SrWF6 (R-3m)

SrWF6 was built from SrCrF6 (R-3m) by replacing Cr by W.

Method
Our DFT code relaxed the cell in PBEsol, with our DFT code's soft PAW datasets, plane waves to 420 eV, Gaussian smearing of 0.1 eV. A copy was also relaxed with the machine-learned potential MACE-MPA-0, r2SCAN (our DFT code) and vdW-DF2 (VASP).

Computing times, on virtual CPUs of a shared AMD EPYC server
Method | k-points | One run
PBEsol (our DFT code) | 8×8×8 | 25 s on 1 CPU
vdW-DF2 (VASP) | 8×8×8 | not given
r2SCAN (our DFT code) | 8×8×8 | 29 s on 1 CPU
MACE-MPA-0 | n/a | under 1 s on 1 CPU
One run is the wall time to compute the 8-atom cell from scratch, at fixed geometry with those k-points, plus any analysis of its bands, orbitals and charges, which differs between methods.

A machine-learned potential finds that this structure, once disturbed, distorts and gains at least 36 meV per atom. vdW-DF2 is the second nonlocal van der Waals functional, made for molecules.

Structure
The crystal is trigonal (R-3m). Its primitive cell in JSON:
{"lattice_angstrom": [[3.6079, 2.083, 2.4023], [-3.6079, 2.083, 2.4023], [0.0, -4.1661, 2.4023]], "species": ["F", "F", "F", "F", "F", "F", "W", "Sr"], "fractional": [[0.7933, 0.4281, 0.7933], [0.2067, 0.5719, 0.2067], [0.7933, 0.7933, 0.4281], [0.2067, 0.2067, 0.5719], [0.4281, 0.7933, 0.7933], [0.5719, 0.2067, 0.2067], [0.5, 0.5, 0.5], [0.0, 0.0, 0.0]]}

W has 6 F at 1.96 Å.

Stability
At 0 K, PBEsol finds it unstable against strain.

Properties
Property | Method and value
Formation energy (eV/atom) | PBEsol gives −2.822, r2SCAN gives −3.060, vdW-DF2 gives −3.162
Volume per atom (Å³) | PBEsol gives 13.54, MACE-MPA-0 gives 14.56, r2SCAN gives 13.60, vdW-DF2 gives 14.52
Highest TO phonon at Γ (cm⁻¹) | PBEsol gives 632, MACE-MPA-0 gives 591, r2SCAN gives 643

It has no band gap in PBEsol. The hybrid HSE06 in our DFT code has no result, as its electronic state failed the program's own checks.